Co3Cu3Sn2 (Amm2)

The starting structure is that of Ni3Sn (P6_3/mmc), with Ni replaced by equal parts of Co and Cu in one ordered arrangement.

How was it computed?
Structure relaxed by PBEsol in the program VASP. Relaxed separately: the machine-learned potential SevenNet-l3i5.

Computing times, on virtual CPUs of a shared server
Method | k-points | One run
PBEsol (VASP) | 9×8×8 | 2.8 min on 8 CPUs
SevenNet-l3i5 | n/a | under 1 s on 1 CPU
One run is the wall time to compute the 8-atom cell from scratch, at fixed geometry with those k-points, plus any analysis of its bands, orbitals and charges, which differs between methods.

The density of states is a broadened average over interpolated bands, and can be 20% or more from the value at the Fermi level itself. The spins were started parallel, and another order may lie lower.

Where are the atoms?
data_Co3Cu3Sn2
_symmetry_space_group_name_H-M 'Amm2'
_symmetry_Int_Tables_number 38
_cell_length_a 4.226
_cell_length_b 5.339
_cell_length_c 9.153
_cell_angle_alpha 90
_cell_angle_beta 90
_cell_angle_gamma 90
loop_
_atom_site_label
_atom_site_fract_x
_atom_site_fract_y
_atom_site_fract_z
Co1 0 0.2628 0.4174
Co2 0.5 0 0.8394
Cu1 0.5 0.2302 0.0802
Cu2 0 0 0.1583
Sn1 0.5 0 0.3413
Sn2 0 0 0.6658

What does the calculation predict?
Property | PBEsol | SevenNet-l3i5
Formation energy (eV/atom) | 0.040 | 0.043
Spin moment per atom (μB) | 0.22 | n/a
Volume per atom (Å³) | 12.91 | 13.56
Bulk modulus (GPa) | n/a | 133
Density of states at E_F (states/eV per atom) | 0.90 | n/a

It has no band gap in PBEsol, and the states at the Fermi level are mainly Co d.

What is known of its stability?
At 0 K, SevenNet-l3i5 finds no imaginary vibration in a supercell of 64 atoms. In PBEsol it is unstable against its elements.